Crystal record: Ti2MoRuN4 (P3m1)

This crystal was derived from W2MoRuN4 (P3m1; itself made from MoN by substitution) by replacing W by Ti.

PBEsol: plane-wave DFT, gave the structure
PET-OMat-S: machine-learned potential, relaxed for itself

Computing times, on virtual CPUs of a shared Intel Xeon (Granite Rapids) server
Method | k-points | One run
PBEsol | 15×15×3 | 90 s on 1 CPU
r2SCAN | 15×15×3 | 3 min on 1 CPU
PET-OMat-S | n/a | under 1 s on 1 CPU
One run is the wall time to compute the 8-atom cell from scratch, at fixed geometry with those k-points, plus any analysis of its bands, orbitals and charges, which differs between methods.

A machine-learned potential finds that this structure, once disturbed, distorts and gains at least 43 meV per atom. The density of states is a broadened average over interpolated bands, and can be 20% or more from the value at the Fermi level itself.

The crystal is trigonal (P3m1). Its primitive cell in POSCAR format:
Ti2MoRuN4
1.0
2.8681 0 0
-1.4341 2.4839 0
0 0 10.9254
N Mo Ru Ti
4 1 1 2
Direct
0.3333 0.6667 0.3978
0.6667 0.3333 0.6228
0.6667 0.3333 0.8705
0.3333 0.6667 0.1316
0 0 0.9944
0 0 0.2423
0 0 0.7438
0 0 0.4968

Method | Formation energy (eV/atom) | Volume per atom (Å³) | Density of states at E_F (states/eV per atom)
PBEsol | −0.786 | 9.73 | 0.61
PET-OMat-S | −0.690 | 10.22 | n/a

It has no band gap in PBEsol, and the states at the Fermi level are mainly Ru d and Ti d.

At 0 K, PET-OMat-S finds it unstable, with imaginary vibration at the zone centre (down to 113i cm⁻¹).